Crystal record: Pd3Au3InSb (Pm)

Pd3Au3InSb was derived from Pd6InSb (P-6m2) by replacing 50% of the Pd by Au in an ordered pattern.

PBEsol: plane-wave DFT (our DFT code), gave the structure
HSE06: hybrid DFT (our DFT code), relaxed for itself
MACE-MPA-0: machine-learned potential, relaxed for itself

Computing times, on virtual CPUs of a shared AMD EPYC server
Method | k-points | One run
PBEsol (our DFT code) | 8×8×9 | 3.3 min on 1 CPU
r2SCAN (our DFT code) | 8×8×9 | 2.9 min on 1 CPU
MS1 (VASP) | 8×8×9 | not given
HSE06 (our DFT code) | 7×7×7 | 2.5 min on 8 CPUs
MACE-MPA-0 | n/a | under 1 s on 1 CPU
One run is the wall time to compute the 8-atom cell from scratch, at fixed geometry with those k-points, plus any analysis of its bands, orbitals and charges, which differs between methods.

HSE06 tends to make a metal's bands too wide and its moments too large, so a GGA is often nearer to measurement. The density of states is a broadened average over interpolated bands, and can be 20% or more from the value at the Fermi level itself.

The crystal is monoclinic (Pm). Its primitive cell in extended XYZ format, in Å:
8
Lattice="5.699 -0.1069 0 -2.9416 5.0782 0 0 0 4.7506" pbc="T T T"
Pd 1.287 2.48 0
Pd 4.331 0.769 2.375
Pd 2.827 3.33 2.375
Au 4.124 2.42 0
Au 2.809 -0.016 0
Au 1.49 0.831 2.375
In 2.696 4.931 0
Sb 0.044 3.304 2.375

At 0 K, PBEsol finds no imaginary vibration at the zone centre. Its PBEsol energy of mixing from Pd6InSb and Au6InSb in the P-6m2 structure is −25 meV/atom.

Property | Method and value
Formation energy (eV/atom) | PBEsol gives −0.261, HSE06 gives −0.362, MACE-MPA-0 gives −0.261
Volume per atom (Å³) | PBEsol gives 17.00, HSE06 gives 17.39, MACE-MPA-0 gives 17.98
Bulk modulus (GPa) | PBEsol gives 153, MACE-MPA-0 gives 111
Density of states within 0.4 eV of E_F (states/eV per atom) | PBEsol gives 0.42, HSE06 gives 0.29
Shear modulus (GPa) | PBEsol gives 26, MACE-MPA-0 gives 18
Debye temperature from elasticity (K) | PBEsol gives 179, MACE-MPA-0 gives 151

It has no band gap in PBEsol. It has none in HSE06 either.